AgAu2Sn (Pmm2)

AgAu2Sn was modelled from AgCu2Sn (Pmm2; itself made from Cu3Sn by substitution) by replacing Cu by Au.

The geometry is from PBEsol (VASP, 500 eV cutoff) under symmetry constraints. Values from the machine-learned potential MACE-MPA-0 follow a separate relaxation.

Computing times, on virtual CPUs of a shared server
Method | k-points | One run
PBEsol (VASP) | 9×7×8 | 2 min on 8 CPUs
LAK (VASP) | 9×7×8 | 7.1 min on 16 CPUs
MACE-MPA-0 | n/a | under 1 s on 1 CPU
One run is the wall time to compute the 8-atom cell from scratch, at fixed geometry with those k-points, plus any analysis of its bands, orbitals and charges, which differs between methods.

The density of states is a broadened average over interpolated bands, and can be 20% or more from the value at the Fermi level itself.

The crystal is orthorhombic, Pmm2 (No. 25), with a = 4.860 Å, b = 5.835 Å, c = 5.177 Å. Its sites are Au 1c (1/2, 0, 0.326), 2h (1/2, 0.249, 0.845), 1b (0, 1/2, 0.664); Ag 2g (0, 0.252, 0.158); Sn 1d (1/2, 1/2, 0.348), 1a (0, 0, 0.658).

Property | Method and value
Formation energy (eV/atom) | PBEsol gives −0.090, MACE-MPA-0 gives −0.069
Volume per atom (Å³) | PBEsol gives 18.35, MACE-MPA-0 gives 19.64
Bulk modulus (GPa) | MACE-MPA-0 gives 81
Density of states at E_F (states/eV per atom) | PBEsol gives 0.28

It has no band gap in PBEsol.

At 0 K, MACE-MPA-0 finds no imaginary vibration in a supercell of 64 atoms.